Computed properties of AgCrTeF2 (P4/mmm)

The starting structure is a calculated one from the Alexandria database (agm001661649).

Method
The geometry is from r2SCAN (our DFT code, 500 eV cutoff) under symmetry constraints. Single-point runs followed with N12 (VASP). Values from PBEsol (our DFT code) and the hybrid HSE06 (our DFT code) follow a separate relaxation.

Computing times, on virtual CPUs of a shared AMD EPYC server
Method | k-points | One run
r2SCAN (our DFT code) | 10×10×7 | 77 s on 1 CPU
r2SCAN (VASP) | 10×10×7 | not given
PBEsol (our DFT code) | 10×10×7 | 50 s on 1 CPU
N12 (VASP) | 10×10×7 | not given
r2SCAN (our DFT code, second run) | 10×10×7 | 55 s on 1 CPU
HISS (our DFT code) | 6×6×4 | 80 s on 2 CPUs
HSE06 (our DFT code) | 10×10×7 | 44 s on 12 CPUs
PBEsol+DMFT (w2dynamics) | 10×10×6 | not given
One run is the wall time to compute the 5-atom cell from scratch, at fixed geometry with those k-points, plus any analysis of its bands, orbitals and charges, which differs between methods. DMFT's k-points and times are for primitive cells, which can have fewer atoms, and one run covers its bands and all the iterations of its loop.

HSE06 tends to make a metal's bands too wide and its moments too large, so a GGA is often nearer to measurement. N12 is a nonseparable gradient functional of the Minnesota family, fitted to molecules and solids. The density of states is a broadened average over interpolated bands, and can be 20% or more from the value at the Fermi level itself. Bulk AgCrTeF2 was computed with parallel spins. At its relaxed geometry under PBEsol, the lower of two antiparallel starts ends about 75 meV per magnetic atom higher, and no other order was tried.

Structure
Tetragonal, P4/mmm (No. 123), with a = 3.936 Å, c = 5.826 Å
F 2e (0, 1/2, 1/2)
Cr 1d (1/2, 1/2, 1/2)
Ag 1a (0, 0, 0)
Te 1c (1/2, 1/2, 0)

Properties
Property | Method and value
Formation energy (eV/atom) | r2SCAN gives −1.649, PBEsol gives −1.285, HSE06 gives −1.655
Bulk modulus (GPa) | PBEsol gives 75
Density of states within 0.4 eV of E_F (states/eV per atom) | r2SCAN gives 0.20, PBEsol gives 0.26, HSE06 gives 0.15, N12 gives 0.25
Shear modulus (GPa) | PBEsol gives 34

The machine-learned potential MACE-MPA-0 has no result, as it relaxes the crystal to another structure.

Stability
At 0 K, PBEsol finds no imaginary vibration at the zone centre.